Relaxed structures from a DFT study of Ni on Zr's site in ZrO2 (Pca21)

They can include metastable forms and reference structures, such as a clean host or a free molecule. Learned potentials proposed many of the starting structures, and made any amorphous part.

A periodic cell (NiO64Zr31, charge -4), relaxed in DD-RSH-CAM:
96
Lattice="10.5722 0 0 5.2861 -10.1442 0 5.2861 0 -10.1948" pbc="T T T"
Zr 18.705 -6.3 -10.189
Zr 16.009 -3.905 -10.165
Zr 10.692 -3.833 -10.179
Zr 13.388 -1.159 -10.174
Zr 13.362 -6.33 -10.081
Ni 11.513 -8.022 -9.82
O 14.614 -9.989 -8.963
O 11.932 -0.189 -8.968
O 19.78 -10.059 -8.862
O 12.014 -5.205 -8.87
O 17.302 -5.249 -8.897
O 9.374 -4.902 -8.912
O 14.674 -4.934 -8.896
O 6.739 -0.38 -8.798
O 16.566 -7.956 -8.405
O 8.606 -7.242 -8.353
O 5.978 -2.91 -8.368
O 11.303 -2.846 -8.391
O 8.676 -2.268 -8.42
O 13.954 -2.297 -8.418
O 13.966 -7.238 -8.266
O 11.156 -8.024 -8.015
Zr 12.953 -8.951 -7.714
Zr 18.362 -8.995 -7.714
Zr 10.364 -1.187 -7.688
Zr 5.119 -1.131 -7.7
Zr 15.721 -6.274 -7.624
Zr 10.372 -6.234 -7.593
Zr 7.737 -3.872 -7.648
Zr 13.059 -3.892 -7.617
O 9.136 -9.959 -6.354
O 14.412 -10.002 -6.42
O 9.091 -4.911 -6.359
O 11.789 -0.189 -6.449
O 6.458 -5.23 -6.331
O 11.742 -5.226 -6.324
O 14.399 -4.905 -6.337
O 6.467 -0.165 -6.322
O 7.223 -7.936 -5.904
O 7.207 -2.846 -5.859
O 4.563 -2.226 -5.855
O 9.859 -2.222 -5.874
O 15.159 -7.279 -5.84
O 9.856 -7.241 -5.783
O 12.495 -2.861 -5.833
O 12.533 -7.948 -5.734
Zr 16.03 -8.982 -5.173
Zr 10.755 -8.928 -5.098
Zr 8.083 -6.292 -5.073
Zr 5.448 -3.882 -5.056
Zr 8.098 -1.177 -5.104
Zr 13.409 -1.193 -5.116
Zr 13.42 -6.278 -5.04
Zr 10.733 -3.863 -5.05
O 14.694 -9.991 -3.877
O 12.023 -0.153 -3.93
O 9.401 -10.013 -3.842
O 6.821 -5.189 -3.799
O 12.066 -5.222 -3.793
O 14.737 -4.953 -3.782
O 9.428 -4.937 -3.813
O 6.762 -0.157 -3.811
O 6.002 -7.921 -3.47
O 8.686 -7.326 -3.357
O 8.662 -2.26 -3.366
O 11.277 -7.931 -3.265
O 13.945 -7.302 -3.272
O 11.287 -2.853 -3.282
O 6.001 -2.821 -3.314
O 3.355 -2.23 -3.316
Zr 7.698 -8.978 -2.59
Zr 13.052 -8.963 -2.528
Zr 10.378 -6.272 -2.517
Zr 7.771 -3.862 -2.5
Zr 13.056 -3.882 -2.503
Zr 5.117 -1.175 -2.544
Zr 10.408 -1.148 -2.488
Zr 5.18 -6.375 -2.413
O 1.337 -0.304 -1.406
O 8.959 -0.028 -1.421
O 9.113 -9.904 -1.295
O 11.739 -5.258 -1.261
O 6.404 -5.108 -1.257
O 9.099 -4.903 -1.277
O 6.401 -0.138 -1.289
O 7.115 -7.655 -1.18
O 3.801 -4.847 -1.242
O 4.486 -7.213 -0.762
O 7.168 -2.804 -0.761
O 9.849 -2.253 -0.751
O 4.518 -2.174 -0.774
O 12.467 -7.956 -0.737
O 9.822 -7.275 -0.706
O 1.91 -2.9 -0.708
Zr 10.694 -8.972 -0.015
Zr 2.709 -1.114 -0.034

A periodic cell (NiO64Zr31, charge -1, net moment 3 μB), relaxed in DD-RSH-CAM:
96
Lattice="10.5722 0 0 5.2861 -10.1442 0 5.2861 0 -10.1948" pbc="T T T"
Zr 16.009 -8.96 -10.185
Zr 13.365 -6.287 -10.166
Zr 10.725 -3.873 -10.175
Zr 15.999 -3.872 -10.161
Zr 18.603 -6.236 -10.123
Ni 10.915 -8.919 -9.945
O 14.677 -9.987 -8.934
O 19.935 -9.976 -8.946
O 12.044 -5.219 -8.9
O 17.312 -5.215 -8.884
O 9.389 -4.91 -8.921
O 14.687 -4.92 -8.892
O 6.766 -0.17 -8.873
O 12.017 -0.158 -8.935
O 16.607 -7.906 -8.429
O 13.965 -7.301 -8.395
O 8.645 -7.247 -8.362
O 6.016 -2.835 -8.401
O 11.308 -2.845 -8.419
O 8.664 -2.219 -8.401
O 13.956 -2.23 -8.417
O 11.325 -7.888 -8.232
Zr 18.373 -8.96 -7.684
Zr 10.407 -1.187 -7.654
Zr 5.121 -1.134 -7.686
Zr 13.038 -8.942 -7.619
Zr 10.406 -6.253 -7.598
Zr 15.697 -6.27 -7.614
Zr 7.77 -3.85 -7.615
Zr 13.059 -3.87 -7.625
O 9.122 -9.968 -6.377
O 14.416 -9.988 -6.384
O 6.448 -5.21 -6.351
O 14.38 -4.918 -6.355
O 6.47 -0.155 -6.353
O 11.774 -0.157 -6.396
O 11.749 -5.219 -6.33
O 9.091 -4.908 -6.347
O 7.208 -7.914 -5.881
O 7.199 -2.839 -5.855
O 12.483 -2.839 -5.854
O 4.549 -2.209 -5.876
O 9.851 -2.224 -5.877
O 12.519 -7.946 -5.773
O 9.853 -7.274 -5.801
O 15.136 -7.282 -5.842
Zr 10.733 -8.956 -5.076
Zr 16.043 -8.962 -5.112
Zr 8.094 -6.283 -5.071
Zr 13.373 -6.263 -5.06
Zr 10.732 -3.86 -5.051
Zr 5.441 -3.841 -5.102
Zr 8.108 -1.185 -5.092
Zr 13.384 -1.179 -5.092
O 14.685 -9.98 -3.857
O 9.397 -10.008 -3.825
O 6.747 -5.227 -3.801
O 12.048 -5.227 -3.785
O 9.398 -4.925 -3.804
O 14.691 -4.906 -3.829
O 6.747 -0.177 -3.819
O 12.031 -0.13 -3.85
O 8.667 -2.258 -3.359
O 6.019 -7.9 -3.34
O 11.295 -7.931 -3.287
O 8.65 -7.301 -3.288
O 13.974 -7.284 -3.256
O 6.008 -2.851 -3.314
O 11.305 -2.85 -3.287
O 3.362 -2.236 -3.319
Zr 13.055 -8.978 -2.56
Zr 5.154 -6.231 -2.607
Zr 7.713 -8.955 -2.482
Zr 10.395 -6.277 -2.527
Zr 7.774 -3.859 -2.532
Zr 13.044 -3.874 -2.501
Zr 5.111 -1.194 -2.536
Zr 10.418 -1.148 -2.5
O 14.273 -10.132 -1.402
O 9.115 -9.979 -1.268
O 3.805 -5.008 -1.27
O 9.07 -4.935 -1.26
O 1.256 -0.258 -1.305
O 6.418 -0.132 -1.278
O 6.412 -5.256 -1.245
O 11.72 -5.236 -1.237
O 7.181 -2.847 -0.78
O 9.837 -2.256 -0.769
O 4.527 -2.249 -0.787
O 7.211 -7.907 -0.745
O 12.586 -7.926 -0.749
O 4.6 -7.425 -0.7
O 9.871 -7.29 -0.745
O 1.927 -2.9 -0.72
Zr 2.763 -1.165 -0.009
Zr 8.102 -1.168 -0.001
